Relaxed structures: CrTe

The outermost plane of Te on both faces of a (10-10) film of CrTe was replaced by S or Se. The film has 12 atoms in its cell. They relaxed, at the in-plane lattice that an earlier step gave it.

A (10-10) film of CrTe, about 10 Å thick, spin-polarized, relaxed in PBEsol (Quantum ESPRESSO):
12
Lattice="4.0566 0 0 0 6.0397 0 0 0 22.3247" pbc="T T F"
Te 0 1.51 6.457
Cr 2.028 0.056 7.696
Cr 2.028 2.964 7.696
Te 0 4.53 8.775
Te 2.028 1.51 10.056
Cr 0 0 11.162
Cr 0 3.02 11.162
Te 2.028 4.53 12.269
Te 0 1.51 13.55
Cr 2.028 3.076 14.629
Cr 2.028 5.983 14.629
Te 0 4.53 15.868

A (10-10) film of CrTe, about 10 Å thick, spin-polarized, relaxed in LDA (SIESTA):
12
Lattice="4.0566 0 0 0 6.0397 0 0 0 22.3247" pbc="T T F"
Te 0 1.51 6.558
Cr 2.028 0.069 7.787
Cr 2.028 2.951 7.787
Te 0 4.53 8.81
Te 2.028 1.51 10.095
Cr 0 0 11.162
Cr 0 3.02 11.162
Te 2.028 4.53 12.229
Te 0 1.51 13.515
Cr 2.028 3.089 14.538
Cr 2.028 5.971 14.538
Te 0 4.53 15.767

A (10-10) film of CrTe, about 10 Å thick, with S for the outermost Te, spin-polarized, relaxed in PBEsol (Quantum ESPRESSO):
12
Lattice="4.0566 0 0 0 6.0397 0 0 0 22.4107" pbc="T T F"
S 0 1.51 6.959
Cr 2.028 0.124 7.702
Cr 2.028 2.896 7.702
Te 0 4.53 8.775
Te 2.028 1.51 10.119
Cr 0 0 11.205
Cr 0 3.02 11.205
Te 2.028 4.53 12.292
Te 0 1.51 13.636
Cr 2.028 3.143 14.709
Cr 2.028 5.916 14.709
S 0 4.53 15.451

A (10-10) film of CrTe, about 10 Å thick, with S for the outermost Te, spin-polarized, relaxed in LDA (SIESTA):
12
Lattice="4.0566 0 0 0 6.0397 0 0 0 22.4107" pbc="T T F"
S 0 1.51 7.078
Cr 2.028 0.154 7.809
Cr 2.028 2.866 7.809
Te 0 4.53 8.817
Te 2.028 1.51 10.169
Cr 0 0 11.205
Cr 0 3.02 11.205
Te 2.028 4.53 12.242
Te 0 1.51 13.594
Cr 2.028 3.173 14.602
Cr 2.028 5.886 14.602
S 0 4.53 15.333

A (10-10) film of CrTe, about 10 Å thick, with Se for the outermost Te, spin-polarized, relaxed in PBEsol (Quantum ESPRESSO):
12
Lattice="4.0566 0 0 0 6.0397 0 0 0 22.4107" pbc="T T F"
Se 0 1.51 6.767
Cr 2.028 0.093 7.712
Cr 2.028 2.927 7.712
Te 0 4.53 8.793
Te 2.028 1.51 10.108
Cr 0 0 11.205
Cr 0 3.02 11.205
Te 2.028 4.53 12.303
Te 0 1.51 13.618
Cr 2.028 3.113 14.699
Cr 2.028 5.947 14.699
Se 0 4.53 15.643

A (10-10) film of CrTe, about 10 Å thick, with Se for the outermost Te, spin-polarized, relaxed in LDA (CP2K):
12
Lattice="4.0566 0 0 0 6.0397 0 0 0 22.4107" pbc="T T F"
Se 0 1.51 6.861
Cr 2.028 0.106 7.789
Cr 2.028 2.914 7.789
Te 0 4.53 8.812
Te 2.028 1.51 10.144
Cr 0 0 11.205
Cr 0 3.02 11.205
Te 2.028 4.53 12.267
Te 0 1.51 13.599
Cr 2.028 3.126 14.622
Cr 2.028 5.934 14.622
Se 0 4.53 15.55
